Crystal record: FeMnO3 (P21/m)

FeMnO3 was built from CoMnS3 (P21/m) by replacing Co by Fe, then replacing S by O.

How was it computed?
Structure relaxed by PBEsol in the program GPAW. Also run on that structure: r2SCAN (VASP).

Computing times, on virtual CPUs of a shared Intel Xeon server
Method | k-points | One run
PBEsol (GPAW) | 7×12×5 | 5.9 min on 8 CPUs
r2SCAN (VASP) | 7×12×5 | not given
HSE06 (VASP) | 4×7×3 | not given
PBEsol+DMFT (w2dynamics) | 12×8×6 | not given
One run is the wall time to compute the 10-atom cell from scratch, at fixed geometry with those k-points, plus any analysis of its bands, orbitals and charges, which differs between methods. DMFT's k-points and times are for primitive cells, which can have fewer atoms, and one run covers its bands and all the iterations of its loop.

A machine-learned potential finds that this structure, once disturbed, distorts and gains at least 14 meV per atom. PBEsol often misses the gap of magnetic compounds like this one. The formation energy's elemental references include antiferromagnetic fcc Mn. The density of states is a broadened average over interpolated bands, and can be 20% or more from the value at the Fermi level itself. The spins were started parallel, and another order may lie lower.

Where are the atoms?
{"space_group": "P21/m (No. 11)", "abc_angstrom": [5.204, 2.872, 6.963], "angles": [90, 101.41, 90], "sites": [["O", "2e", 0.447, 0.25, 0.6612], ["O", "2e", 0.7019, 0.75, 0.0025], ["O", "2e", 0.018, 0.75, 0.6796], ["Mn", "2e", 0.6415, 0.25, 0.164], ["Fe", "2e", 0.2214, 0.75, 0.445]]}

What does the calculation predict?
Property | PBEsol | r2SCAN
Formation energy (eV/atom) | −1.350 | n/a
Spin moment per atom (μB) | 1.40 | 1.40
Volume per atom (Å³) | 10.20 | n/a
Density of states at E_F (states/eV per atom) | 0.37 | 0.21

It has no band gap in PBEsol, and the states at the Fermi level are mainly Fe d and Mn d. Dynamical mean-field theory (PBEsol+DMFT in w2dynamics; U = 7.2 eV and J = 0.82 eV on Fe d; U = 6.8 eV and J = 0.76 eV on Mn d; a static U of 8 eV on O p) describes the paramagnet at 600 K. Such results depend on U and J, and a gap is typically 0.6 eV off. The paramagnet is an insulator, whose states are 87% Mn and Fe d just below the gap and 82% just above. It has a gap of about 1.5 eV and unscreened d moments of up to 3.8 μB.